Relaxed structures: HfN

In HfN, a fraction x of the Hf atoms was replaced by Zr. Every composition used one cell of 8 atoms with 4 of these sites, and the atoms and the lattice relaxed.

HfZrN2 (P4/mmm), relaxed in AM05 (Quantum ESPRESSO):
{"group": "P4/mmm", "cell": {"a": 3.199, "c": 4.524}, "sites": [["Hf", "1d", 0.5, 0.5, 0.5], ["N", "1b", 0, 0, 0.5], ["N", "1c", 0.5, 0.5, 0], ["Zr", "1a", 0, 0, 0]]}

HfZrN2 (P4/mmm), relaxed in r2SCAN+rVV10 (VASP):
{"group": "P4/mmm", "cell": {"a": 3.212, "c": 4.543}, "sites": [["Hf", "1d", 0.5, 0.5, 0.5], ["N", "1b", 0, 0, 0.5], ["N", "1c", 0.5, 0.5, 0], ["Zr", "1a", 0, 0, 0]]}

HfZrN2 (P4/mmm), relaxed in WC (SIESTA):
{"group": "P4/mmm", "cell": {"a": 3.209, "c": 4.539}, "sites": [["Hf", "1d", 0.5, 0.5, 0.5], ["N", "1b", 0, 0, 0.5], ["N", "1c", 0.5, 0.5, 0], ["Zr", "1a", 0, 0, 0]]}

ZrN (Fm-3m), relaxed in WC (SIESTA):
{"group": "Fm-3m", "cell": {"a": 4.569}, "sites": [["N", "4b", 0, 0, 0.5], ["Zr", "4a", 0, 0, 0]]}
